Relaxed structures: KF

Biaxial strain was applied to KF in the (111) plane. Positive strain is tensile. The atoms and the rest of the lattice relaxed, so that the only stress is the imposed one.

KF (Fm-3m), +1.2% biaxial strain in the (111) plane, relaxed in PBE (VASP):
{"group": "R-3m", "cell": {"a": 3.879, "c": 9.292}, "sites": [["F", "3b", 0, 0, 0.5], ["K", "3a", 0, 0, 0]]}

KF (Fm-3m), +2.4% biaxial strain in the (111) plane, relaxed in PBE (VASP):
{"group": "R-3m", "cell": {"a": 3.925, "c": 9.193}, "sites": [["F", "3b", 0, 0, 0.5], ["K", "3a", 0, 0, 0]]}

KF (Fm-3m), +3.6% biaxial strain in the (111) plane, relaxed in PBE (VASP):
{"group": "R-3m", "cell": {"a": 3.971, "c": 9.091}, "sites": [["F", "3b", 0, 0, 0.5], ["K", "3a", 0, 0, 0]]}

KF (Fm-3m), +3.6% biaxial strain in the (111) plane, other dimensions held, relaxed in PBE (VASP):
{"group": "R-3m", "cell": {"a": 3.971, "c": 9.39}, "sites": [["F", "3b", 0, 0, 0.5], ["K", "3a", 0, 0, 0]]}
